Computed properties of Co9InSn2 (P4/mmm)

This crystal was modelled from Ni9InSn2 (P4/mmm) by replacing Ni by Co.

We optimised the atoms and lattice with plane-wave PBEsol in GPAW, keeping the symmetry. For comparison we relaxed it with the machine-learned potential PET-OMat-S.

Computing times, on virtual CPUs of a shared Intel Xeon server
Method | k-points | One run
PBEsol (GPAW) | 9×9×3 | 6.9 min on 8 CPUs
PET-OMat-S | n/a | under 1 s on 1 CPU
PBEsol+DMFT (w2dynamics) | 10×10×4 | not given
One run is the wall time to compute the 12-atom cell from scratch, at fixed geometry with those k-points, plus any analysis of its bands, orbitals and charges, which differs between methods. DMFT's k-points and times are for primitive cells, which can have fewer atoms, and one run covers its bands and all the iterations of its loop.

A machine-learned potential finds that this structure, once disturbed, distorts and gains at least 13 meV per atom. The density of states is a broadened average over interpolated bands, and can be 20% or more from the value at the Fermi level itself. The spins were started parallel, and another order may lie lower.

data_Co9InSn2
_symmetry_space_group_name_H-M 'P4/mmm'
_symmetry_Int_Tables_number 123
_cell_length_a 3.681
_cell_length_b 3.681
_cell_length_c 11.052
_cell_angle_alpha 90
_cell_angle_beta 90
_cell_angle_gamma 90
loop_
_atom_site_label
_atom_site_fract_x
_atom_site_fract_y
_atom_site_fract_z
Co1 0 0 0
Co2 0 0.5 0.5
Co3 0 0 0.3338
Co4 0 0.5 0.1674
In1 0.5 0.5 0
Sn1 0.5 0.5 0.3341

At 0 K, PET-OMat-S finds it unstable, with imaginary vibration in a supercell of 48 atoms (down to 46i cm⁻¹). In PBEsol it is unstable against its elements.

Property | PBEsol | PET-OMat-S
Formation energy (eV/atom) | 0.128 | 0.162
Spin moment per atom (μB) | 0.86 | n/a
Volume per atom (Å³) | 12.48 | 13.11
Bulk modulus (GPa) | n/a | 146
Density of states within 0.4 eV of E_F (states/eV per atom) | 1.61 | n/a

It has no band gap in PBEsol, and the states at the Fermi level are mainly Co d. Dynamical mean-field theory (PBEsol+DMFT in w2dynamics; U = 7.3 eV and J = 0.88 eV on Co d) describes the paramagnet at 600 K. Such results depend on U and J. The paramagnet is a metal whose quasiparticles are damped, so its mass enhancement is rough. It has a mass enhancement of 2.7 and unscreened d moments of up to 1.0 μB.